Relaxed structures: Hf3PtSe8

Biaxial strain was applied to Hf3PtSe8 in the (0001) plane. Positive strain is tensile. The atoms and the rest of the lattice relaxed, so that the only stress is the imposed one.

Hf3PtSe8 (P-3m1), relaxed in HSE06+D3(BJ):
{"group": "P-3m1", "cell": {"a": 3.695, "c": 23.156}, "sites": [["Hf", "1b", 0, 0, 0.5], ["Hf", "2c", 0, 0, 0.2411], ["Pt", "1a", 0, 0, 0], ["Se", "2d", "1/3", "2/3", 0.0553], ["Se", "2d", "1/3", "2/3", 0.3091], ["Se", "2d", "1/3", "2/3", 0.568], ["Se", "2d", "1/3", "2/3", 0.8269]]}

Hf3PtSe8 (P-3m1), -1.6% biaxial strain in the (0001) plane, relaxed in r2SCAN+D3(BJ):
{"group": "P-3m1", "cell": {"a": 3.677, "c": 24.352}, "sites": [["Hf", "1b", 0, 0, 0.5], ["Hf", "2c", 0, 0, 0.243], ["Pt", "1a", 0, 0, 0], ["Se", "2d", "1/3", "2/3", 0.0544], ["Se", "2d", "1/3", "2/3", 0.3082], ["Se", "2d", "1/3", "2/3", 0.5652], ["Se", "2d", "1/3", "2/3", 0.8223]]}

Hf3PtSe8 (P-3m1), -1.6% biaxial strain in the (0001) plane, relaxed in rVV10:
{"group": "P-3m1", "cell": {"a": 3.732, "c": 24.327}, "sites": [["Hf", "1b", 0, 0, 0.5], ["Hf", "2c", 0, 0, 0.2431], ["Pt", "1a", 0, 0, 0], ["Se", "2d", "1/3", "2/3", 0.056], ["Se", "2d", "1/3", "2/3", 0.3094], ["Se", "2d", "1/3", "2/3", 0.5664], ["Se", "2d", "1/3", "2/3", 0.8234]]}

Hf3PtSe8 (P-3m1), -1.6% biaxial strain in the (0001) plane, relaxed in HSE06+D3(BJ):
{"group": "P-3m1", "cell": {"a": 3.636, "c": 23.384}, "sites": [["Hf", "1b", 0, 0, 0.5], ["Hf", "2c", 0, 0, 0.2419], ["Pt", "1a", 0, 0, 0], ["Se", "2d", "1/3", "2/3", 0.0561], ["Se", "2d", "1/3", "2/3", 0.3103], ["Se", "2d", "1/3", "2/3", 0.5683], ["Se", "2d", "1/3", "2/3", 0.8264]]}

Hf3PtSe8 (P-3m1), -0.8% biaxial strain in the (0001) plane, relaxed in r2SCAN+D3(BJ):
{"group": "P-3m1", "cell": {"a": 3.707, "c": 24.234}, "sites": [["Hf", "1b", 0, 0, 0.5], ["Hf", "2c", 0, 0, 0.2425], ["Pt", "1a", 0, 0, 0], ["Se", "2d", "1/3", "2/3", 0.054], ["Se", "2d", "1/3", "2/3", 0.3076], ["Se", "2d", "1/3", "2/3", 0.565], ["Se", "2d", "1/3", "2/3", 0.8225]]}

Hf3PtSe8 (P-3m1), -0.8% biaxial strain in the (0001) plane, relaxed in rVV10:
{"group": "P-3m1", "cell": {"a": 3.762, "c": 24.184}, "sites": [["Hf", "1b", 0, 0, 0.5], ["Hf", "2c", 0, 0, 0.2426], ["Pt", "1a", 0, 0, 0], ["Se", "2d", "1/3", "2/3", 0.0557], ["Se", "2d", "1/3", "2/3", 0.3088], ["Se", "2d", "1/3", "2/3", 0.5662], ["Se", "2d", "1/3", "2/3", 0.8238]]}

Hf3PtSe8 (P-3m1), -0.8% biaxial strain in the (0001) plane, relaxed in HSE06+D3(BJ):
{"group": "P-3m1", "cell": {"a": 3.666, "c": 23.27}, "sites": [["Hf", "1b", 0, 0, 0.5], ["Hf", "2c", 0, 0, 0.2415], ["Pt", "1a", 0, 0, 0], ["Se", "2d", "1/3", "2/3", 0.0557], ["Se", "2d", "1/3", "2/3", 0.3097], ["Se", "2d", "1/3", "2/3", 0.5681], ["Se", "2d", "1/3", "2/3", 0.8267]]}

Hf3PtSe8 (P-3m1), +0.8% biaxial strain in the (0001) plane, relaxed in r2SCAN+D3(BJ):
{"group": "P-3m1", "cell": {"a": 3.767, "c": 23.989}, "sites": [["Hf", "1b", 0, 0, 0.5], ["Hf", "2c", 0, 0, 0.2417], ["Pt", "1a", 0, 0, 0], ["Se", "2d", "1/3", "2/3", 0.0532], ["Se", "2d", "1/3", "2/3", 0.3063], ["Se", "2d", "1/3", "2/3", 0.5646], ["Se", "2d", "1/3", "2/3", 0.823]]}

Hf3PtSe8 (P-3m1), +0.8% biaxial strain in the (0001) plane, relaxed in rVV10:
{"group": "P-3m1", "cell": {"a": 3.823, "c": 23.915}, "sites": [["Hf", "1b", 0, 0, 0.5], ["Hf", "2c", 0, 0, 0.2419], ["Pt", "1a", 0, 0, 0], ["Se", "2d", "1/3", "2/3", 0.055], ["Se", "2d", "1/3", "2/3", 0.3077], ["Se", "2d", "1/3", "2/3", 0.5659], ["Se", "2d", "1/3", "2/3", 0.8242]]}

Hf3PtSe8 (P-3m1), +0.8% biaxial strain in the (0001) plane, relaxed in HSE06+D3(BJ):
{"group": "P-3m1", "cell": {"a": 3.725, "c": 23.037}, "sites": [["Hf", "1b", 0, 0, 0.5], ["Hf", "2c", 0, 0, 0.2406], ["Pt", "1a", 0, 0, 0], ["Se", "2d", "1/3", "2/3", 0.0549], ["Se", "2d", "1/3", "2/3", 0.3084], ["Se", "2d", "1/3", "2/3", 0.5678], ["Se", "2d", "1/3", "2/3", 0.8272]]}

Hf3PtSe8 (P-3m1), +1.6% biaxial strain in the (0001) plane, relaxed in r2SCAN+D3(BJ):
{"group": "P-3m1", "cell": {"a": 3.797, "c": 23.864}, "sites": [["Hf", "1b", 0, 0, 0.5], ["Hf", "2c", 0, 0, 0.2413], ["Pt", "1a", 0, 0, 0], ["Se", "2d", "1/3", "2/3", 0.0528], ["Se", "2d", "1/3", "2/3", 0.3057], ["Se", "2d", "1/3", "2/3", 0.5644], ["Se", "2d", "1/3", "2/3", 0.8232]]}

Hf3PtSe8 (P-3m1), +1.6% biaxial strain in the (0001) plane, relaxed in rVV10:
{"group": "P-3m1", "cell": {"a": 3.853, "c": 23.776}, "sites": [["Hf", "1b", 0, 0, 0.5], ["Hf", "2c", 0, 0, 0.2415], ["Pt", "1a", 0, 0, 0], ["Se", "2d", "1/3", "2/3", 0.0546], ["Se", "2d", "1/3", "2/3", 0.3072], ["Se", "2d", "1/3", "2/3", 0.5657], ["Se", "2d", "1/3", "2/3", 0.8244]]}

Hf3PtSe8 (P-3m1), +1.6% biaxial strain in the (0001) plane, relaxed in HSE06+D3(BJ):
{"group": "P-3m1", "cell": {"a": 3.755, "c": 22.916}, "sites": [["Hf", "1b", 0, 0, 0.5], ["Hf", "2c", 0, 0, 0.2402], ["Pt", "1a", 0, 0, 0], ["Se", "2d", "1/3", "2/3", 0.0545], ["Se", "2d", "1/3", "2/3", 0.3078], ["Se", "2d", "1/3", "2/3", 0.5676], ["Se", "2d", "1/3", "2/3", 0.8274]]}

Hf3PtSe8 (P-3m1), +1.6% biaxial strain in the (0001) plane, other dimensions held, relaxed in r2SCAN+D3(BJ):
{"group": "P-3m1", "cell": {"a": 3.797, "c": 24.112}, "sites": [["Hf", "1b", 0, 0, 0.5], ["Hf", "2c", 0, 0, 0.2414], ["Pt", "1a", 0, 0, 0], ["Se", "2d", "1/3", "2/3", 0.0524], ["Se", "2d", "1/3", "2/3", 0.3053], ["Se", "2d", "1/3", "2/3", 0.5638], ["Se", "2d", "1/3", "2/3", 0.8225]]}

Hf3PtSe8 (P-3m1), +1.6% biaxial strain in the (0001) plane, other dimensions held, relaxed in rVV10:
{"group": "P-3m1", "cell": {"a": 3.853, "c": 24.053}, "sites": [["Hf", "1b", 0, 0, 0.5], ["Hf", "2c", 0, 0, 0.2416], ["Pt", "1a", 0, 0, 0], ["Se", "2d", "1/3", "2/3", 0.0541], ["Se", "2d", "1/3", "2/3", 0.3067], ["Se", "2d", "1/3", "2/3", 0.5651], ["Se", "2d", "1/3", "2/3", 0.8236]]}

Hf3PtSe8 (P-3m1), +1.6% biaxial strain in the (0001) plane, other dimensions held, relaxed in HSE06+D3(BJ):
{"group": "P-3m1", "cell": {"a": 3.755, "c": 23.147}, "sites": [["Hf", "1b", 0, 0, 0.5], ["Hf", "2c", 0, 0, 0.2402], ["Pt", "1a", 0, 0, 0], ["Se", "2d", "1/3", "2/3", 0.0541], ["Se", "2d", "1/3", "2/3", 0.3073], ["Se", "2d", "1/3", "2/3", 0.567], ["Se", "2d", "1/3", "2/3", 0.8268]]}
